Relaxed structures: LaAuIn

In LaAuIn, one Au atom in 9 (next to 6 In and 3 La) was replaced by Cu or Ag. All runs used one cell of 27 atoms, in which the atoms and the lattice relaxed.

LaAuIn (P-62m), relaxed in PBEsol (Quantum ESPRESSO):
{"group": "P-62m", "cell": {"a": 7.716, "c": 4.273}, "sites": [["Au", "1b", 0, 0, 0.5], ["Au", "2c", "1/3", "2/3", 0], ["In", "3f", 0, 0.247, 0], ["La", "3g", 0, 0.5852, 0.5]]}

LaAuIn (P-62m), relaxed in r2SCAN (VASP):
{"group": "P-62m", "cell": {"a": 7.838, "c": 4.301}, "sites": [["Au", "1a", 0, 0, 0], ["Au", "2d", "1/3", "2/3", 0.5], ["In", "3g", 0, 0.7539, 0.5], ["La", "3f", 0, 0.4139, 0]]}

Cu substituting for Au (next to 6 In and 3 La) in LaAuIn (P-62m), 1 in 9, relaxed in PBEsol (Quantum ESPRESSO):
{"group": "R3m", "cell": {"a": 13.357, "c": 12.737}, "sites": [["Au", "3a", 0, 0, 0.4995], ["Au", "3a", 0, 0, 0.8338], ["Au", "18c", 0.0001, 0.3337, 0.3333], ["Cu", "3a", 0, 0, 0.1667], ["In", "9b", 0.1609, 0.0805, 0.328], ["In", "9b", 0.1611, 0.0806, 0.0055], ["In", "9b", 0.1645, 0.0823, 0.6665], ["La", "9b", 0.0562, 0.5281, 0.8325], ["La", "9b", 0.0567, 0.5284, 0.1667], ["La", "9b", 0.0582, 0.5291, 0.5008]]}

Ag substituting for Au (next to 6 In and 3 La) in LaAuIn (P-62m), 1 in 9, relaxed in PBEsol (Quantum ESPRESSO):
{"group": "R3m", "cell": {"a": 13.376, "c": 12.816}, "sites": [["Ag", "3a", 0, 0, 0.1662], ["Au", "3a", 0, 0, 0.5004], ["Au", "3a", 0, 0, 0.8334], ["Au", "18c", 0, 0.333, 0.6666], ["In", "9b", 0.1641, 0.0821, 0.3324], ["In", "9b", 0.1645, 0.0822, 0.6673], ["In", "9b", 0.1646, 0.0823, 0.0003], ["La", "9b", 0.0545, 0.5272, 0.8333], ["La", "9b", 0.0564, 0.5282, 0.5002], ["La", "9b", 0.0572, 0.5286, 0.1666]]}

Ag substituting for Au (next to 6 In and 3 La) in LaAuIn (P-62m), 1 in 9, relaxed in r2SCAN (VASP):
{"group": "R3m", "cell": {"a": 13.59, "c": 12.909}, "sites": [["Ag", "3a", 0, 0, 0.1663], ["Au", "3a", 0, 0, 0.5007], ["Au", "3a", 0, 0, 0.8331], ["Au", "18c", 0.0001, 0.3329, 0.6666], ["In", "9b", 0.1635, 0.0817, 0.3327], ["In", "9b", 0.1639, 0.082, 0.6673], ["In", "9b", 0.1639, 0.082, 0.0001], ["La", "9b", 0.0551, 0.5275, 0.8332], ["La", "9b", 0.0567, 0.5284, 0.5002], ["La", "9b", 0.0579, 0.529, 0.1665]]}
